Computed properties of Ba8Cu3Au (C2/m)

This crystal was modelled from Ba2Ag (I4/mmm) by replacing Ag by Cu, then replacing 25% of the Cu by Au in an ordered pattern.

We optimised the atoms and lattice with plane-wave r2SCAN, keeping the symmetry. We then ran the hybrid HSEsol+SOC on the result. For comparison we relaxed it with PBEsol and the machine-learned potential PET-MAD-S 1.6.

Computing times, on virtual CPUs of a shared Intel Xeon server
Method | k-points | One run
r2SCAN | 4×4×4 | 5.6 min on 4 CPUs
PBEsol | 4×4×4 | 2.2 min on 2 CPUs
HSEsol+SOC | 4×4×4 | 27 min on 16 CPUs
PET-MAD-S 1.6 | n/a | under 1 s on 1 CPU
One run is the wall time to compute the 12-atom cell from scratch, at fixed geometry with those k-points, plus any analysis of its bands, orbitals and charges, which differs between methods.

HSEsol+SOC tends to make a metal's bands too wide and its moments too large, so a GGA is often nearer to measurement. HSEsol is HSE06's screened hybrid on PBEsol in place of PBE. The density of states is a broadened average over interpolated bands, and can be 20% or more from the value at the Fermi level itself. The k-mesh alone can make changes of about 3% in the density of states, so its trend here is hardly resolved.

data_Ba8Cu3Au
_symmetry_space_group_name_H-M 'C2/m'
_symmetry_Int_Tables_number 12
_cell_length_a 11.369
_cell_length_b 11.382
_cell_length_c 8.094
_cell_angle_alpha 90
_cell_angle_beta 110.53
_cell_angle_gamma 90
loop_
_atom_site_label
_atom_site_fract_x
_atom_site_fract_y
_atom_site_fract_z
Au1 0 0 0
Cu1 0.25 0.25 0
Cu2 0 0.5 0
Ba1 0.1893 0 0.7539
Ba2 0.0612 0.2505 0.2447
Ba3 0.3116 0 0.2425

At 0 K, r2SCAN finds no imaginary vibration at the zone centre.

Property | Method and value
Formation energy (eV/atom) | r2SCAN gives −0.108, PBEsol gives −0.088, PET-MAD-S 1.6 gives −0.107
Volume per atom (Å³) | r2SCAN gives 40.87, PBEsol gives 37.64, PET-MAD-S 1.6 gives 40.54
Bulk modulus (GPa) | PET-MAD-S 1.6 gives 18
Density of states within 0.4 eV of E_F (states/eV per atom) | r2SCAN gives 0.92, HSEsol+SOC gives 0.82, PBEsol gives 0.92

It has no band gap in r2SCAN. It has none in HSEsol+SOC either.